Relaxed structures: IrRh4Al5

One point defect at a time was put into IrRh4Al5: Al vacancy (site 2 of 3); Rh vacancy (site 1 of 2). The perfect cell has 40 atoms. Its lattice was held, and the atoms relaxed.

IrRh4Al5 (P4/mmm), relaxed in PBEsol:
{"group": "P4/mmm", "cell": {"a": 2.974, "c": 14.885}, "sites": [["Al", "1d", 0.5, 0.5, 0.5], ["Al", "2h", 0.5, 0.5, 0.1017], ["Al", "2h", 0.5, 0.5, 0.3007], ["Ir", "1a", 0, 0, 0], ["Rh", "2g", 0, 0, 0.2008], ["Rh", "2g", 0, 0, 0.4002]]}

IrRh4Al5 (P4/mmm), relaxed in r2SCAN+SOC:
{"group": "P4/mmm", "cell": {"a": 2.979, "c": 14.913}, "sites": [["Al", "1d", 0.5, 0.5, 0.5], ["Al", "2h", 0.5, 0.5, 0.1016], ["Al", "2h", 0.5, 0.5, 0.3006], ["Ir", "1a", 0, 0, 0], ["Rh", "2g", 0, 0, 0.2007], ["Rh", "2g", 0, 0, 0.4002]]}

A neutral Al vacancy (site 2 of 3) in IrRh4Al5 (P4/mmm), 40-atom cell, relaxed in r2SCAN:
{"group": "I4mm", "cell": {"a": 5.959, "c": 29.825}, "sites": [["Al", "2a", 0, 0, 0.1006], ["Al", "2a", 0, 0, 0.2021], ["Al", "2a", 0, 0, 0.3977], ["Al", "2a", 0, 0, 0.4992], ["Al", "2a", 0, 0, 0.6005], ["Al", "2a", 0, 0, 0.7031], ["Al", "2a", 0, 0, 0.8002], ["Al", "2a", 0, 0, 0.8969], ["Al", "2a", 0, 0, 0.9993], ["Al", "4b", 0, 0.5, 0.1004], ["Al", "4b", 0, 0.5, 0.2012], ["Al", "4b", 0, 0.5, 0.3002], ["Al", "4b", 0, 0.5, 0.3985], ["Al", "4b", 0, 0.5, 0.4994], ["Ir", "8c", 0.2482, 0.2482, 0.2506], ["Rh", "8c", 0.2488, 0.2488, 0.3499], ["Rh", "8c", 0.2498, 0.2498, 0.9497], ["Rh", "8c", 0.2498, 0.2498, 0.6499], ["Rh", "8c", 0.25, 0.25, 0.5499]]}

A neutral Al vacancy (site 2 of 3) in IrRh4Al5 (P4/mmm), 40-atom cell, relaxed in PBEsol:
{"group": "I4mm", "cell": {"a": 5.948, "c": 29.769}, "sites": [["Al", "2a", 0, 0, 0.1006], ["Al", "2a", 0, 0, 0.2019], ["Al", "2a", 0, 0, 0.3976], ["Al", "2a", 0, 0, 0.4992], ["Al", "2a", 0, 0, 0.6005], ["Al", "2a", 0, 0, 0.7031], ["Al", "2a", 0, 0, 0.8003], ["Al", "2a", 0, 0, 0.897], ["Al", "2a", 0, 0, 0.9993], ["Al", "4b", 0, 0.5, 0.1004], ["Al", "4b", 0, 0.5, 0.2011], ["Al", "4b", 0, 0.5, 0.3003], ["Al", "4b", 0, 0.5, 0.3985], ["Al", "4b", 0, 0.5, 0.4994], ["Ir", "8c", 0.2478, 0.2478, 0.2507], ["Rh", "8c", 0.2486, 0.2486, 0.3498], ["Rh", "8c", 0.2498, 0.2498, 0.65], ["Rh", "8c", 0.2498, 0.2498, 0.9497], ["Rh", "8c", 0.25, 0.25, 0.5499]]}

A neutral Al vacancy (site 2 of 3) in IrRh4Al5 (P4/mmm), 40-atom cell, relaxed in r2SCAN+SOC:
{"group": "I4mm", "cell": {"a": 5.959, "c": 29.827}, "sites": [["Al", "2a", 0, 0, 0.1006], ["Al", "2a", 0, 0, 0.2021], ["Al", "2a", 0, 0, 0.3978], ["Al", "2a", 0, 0, 0.4992], ["Al", "2a", 0, 0, 0.6005], ["Al", "2a", 0, 0, 0.7031], ["Al", "2a", 0, 0, 0.8002], ["Al", "2a", 0, 0, 0.897], ["Al", "2a", 0, 0, 0.9993], ["Al", "4b", 0, 0.5, 0.1004], ["Al", "4b", 0, 0.5, 0.2012], ["Al", "4b", 0, 0.5, 0.3002], ["Al", "4b", 0, 0.5, 0.3985], ["Al", "4b", 0, 0.5, 0.4994], ["Ir", "8c", 0.2481, 0.2481, 0.2506], ["Rh", "8c", 0.2488, 0.2488, 0.3499], ["Rh", "8c", 0.2498, 0.2498, 0.9497], ["Rh", "8c", 0.2498, 0.2498, 0.6499], ["Rh", "8c", 0.25, 0.25, 0.5499]]}

A neutral Rh vacancy (site 1 of 2) in IrRh4Al5 (P4/mmm), 40-atom cell, relaxed in r2SCAN:
{"group": "I4mm", "cell": {"a": 5.959, "c": 29.825}, "sites": [["Al", "8c", 0.2429, 0.2429, 0.1487], ["Al", "8c", 0.2431, 0.2431, 0.0522], ["Al", "8c", 0.2492, 0.2492, 0.45], ["Al", "8c", 0.2493, 0.2493, 0.7493], ["Al", "8c", 0.2499, 0.2499, 0.8497], ["Ir", "2a", 0, 0, 0.501], ["Ir", "2a", 0, 0, 0.9993], ["Ir", "4b", 0, 0.5, 0.0006], ["Rh", "2a", 0, 0, 0.2014], ["Rh", "2a", 0, 0, 0.3008], ["Rh", "2a", 0, 0, 0.4001], ["Rh", "2a", 0, 0, 0.6004], ["Rh", "2a", 0, 0, 0.6992], ["Rh", "2a", 0, 0, 0.7993], ["Rh", "2a", 0, 0, 0.8988], ["Rh", "4b", 0, 0.5, 0.1003], ["Rh", "4b", 0, 0.5, 0.1993], ["Rh", "4b", 0, 0.5, 0.2997], ["Rh", "4b", 0, 0.5, 0.3999]]}

A neutral Rh vacancy (site 1 of 2) in IrRh4Al5 (P4/mmm), 40-atom cell, relaxed in PBEsol:
{"group": "I4mm", "cell": {"a": 5.948, "c": 29.769}, "sites": [["Al", "8c", 0.2426, 0.2426, 0.1487], ["Al", "8c", 0.2428, 0.2428, 0.0523], ["Al", "8c", 0.249, 0.249, 0.4499], ["Al", "8c", 0.2492, 0.2492, 0.7493], ["Al", "8c", 0.2499, 0.2499, 0.8497], ["Ir", "2a", 0, 0, 0.5011], ["Ir", "2a", 0, 0, 0.9992], ["Ir", "4b", 0, 0.5, 0.0007], ["Rh", "2a", 0, 0, 0.2015], ["Rh", "2a", 0, 0, 0.3008], ["Rh", "2a", 0, 0, 0.4], ["Rh", "2a", 0, 0, 0.6004], ["Rh", "2a", 0, 0, 0.6991], ["Rh", "2a", 0, 0, 0.7993], ["Rh", "2a", 0, 0, 0.8988], ["Rh", "4b", 0, 0.5, 0.1003], ["Rh", "4b", 0, 0.5, 0.1993], ["Rh", "4b", 0, 0.5, 0.2996], ["Rh", "4b", 0, 0.5, 0.3999]]}

A neutral Rh vacancy (site 1 of 2) in IrRh4Al5 (P4/mmm), 40-atom cell, relaxed in r2SCAN+SOC:
{"group": "I4mm", "cell": {"a": 5.959, "c": 29.827}, "sites": [["Al", "8c", 0.2429, 0.2429, 0.1487], ["Al", "8c", 0.243, 0.243, 0.0522], ["Al", "8c", 0.2491, 0.2491, 0.45], ["Al", "8c", 0.2493, 0.2493, 0.7493], ["Al", "8c", 0.2499, 0.2499, 0.8497], ["Ir", "2a", 0, 0, 0.501], ["Ir", "2a", 0, 0, 0.9993], ["Ir", "4b", 0, 0.5, 0.0007], ["Rh", "2a", 0, 0, 0.2014], ["Rh", "2a", 0, 0, 0.3008], ["Rh", "2a", 0, 0, 0.4001], ["Rh", "2a", 0, 0, 0.6004], ["Rh", "2a", 0, 0, 0.6992], ["Rh", "2a", 0, 0, 0.7994], ["Rh", "2a", 0, 0, 0.8988], ["Rh", "4b", 0, 0.5, 0.1003], ["Rh", "4b", 0, 0.5, 0.1993], ["Rh", "4b", 0, 0.5, 0.2997], ["Rh", "4b", 0, 0.5, 0.3999]]}
